Relaxed structures: RuCu4Ni4

In RuCu4Ni4, every Ni atom was replaced by Co or Au. Each began in the structure of RuCu4Ni4, and the atoms and the lattice relaxed within its symmetry.

RuCo4Cu4 (I4/mmm), spin-polarized, relaxed in PBEsol:
{"group": "I4/mmm", "cell": {"a": 7.53, "c": 3.567}, "sites": [["Co", "8i", 0, 0.341, 0], ["Cu", "8h", 0.1701, 0.1701, 0.5], ["Ru", "2a", 0, 0, 0]]}

RuCo4Cu4 (I4/mmm), spin-polarized, relaxed in HSE06:
{"group": "I4/mmm", "cell": {"a": 7.688, "c": 3.76}, "sites": [["Co", "8i", 0, 0.3373, 0], ["Cu", "8h", 0.1678, 0.1678, 0.5], ["Ru", "2a", 0, 0, 0]]}

RuCu4Au4 (I4/mmm), spin-polarized, relaxed in PBEsol:
{"group": "I4/mmm", "cell": {"a": 8.49, "c": 3.567}, "sites": [["Au", "8i", 0, 0.3197, 0], ["Cu", "8h", 0.1634, 0.1634, 0.5], ["Ru", "2a", 0, 0, 0]]}

RuCu4Au4 (I4/mmm), spin-polarized, relaxed in HSE06:
{"group": "I4/mmm", "cell": {"a": 8.722, "c": 3.538}, "sites": [["Au", "8i", 0, 0.3194, 0], ["Cu", "8h", 0.1656, 0.1656, 0.5], ["Ru", "2a", 0, 0, 0]]}

RuCu4Au4 (I4/mmm), held on the lattice of RuCu4Ni4, relaxed in r2SCAN:
{"group": "I4/mmm", "cell": {"a": 7.497, "c": 3.645}, "sites": [["Au", "8i", 0, 0.3237, 0], ["Cu", "8h", 0.1625, 0.1625, 0.5], ["Ru", "2a", 0, 0, 0]]}

RuCu4Au4 (I4/mmm), held on the lattice of RuCu4Ni4, relaxed in PBEsol:
{"group": "I4/mmm", "cell": {"a": 7.468, "c": 3.617}, "sites": [["Au", "8i", 0, 0.3237, 0], ["Cu", "8h", 0.1627, 0.1627, 0.5], ["Ru", "2a", 0, 0, 0]]}

RuCu4Au4 (I4/mmm), held on the lattice of RuCu4Ni4, relaxed in HSE06:
{"group": "I4/mmm", "cell": {"a": 7.566, "c": 3.775}, "sites": [["Au", "8i", 0, 0.3247, 0], ["Cu", "8h", 0.1614, 0.1614, 0.5], ["Ru", "2a", 0, 0, 0]]}
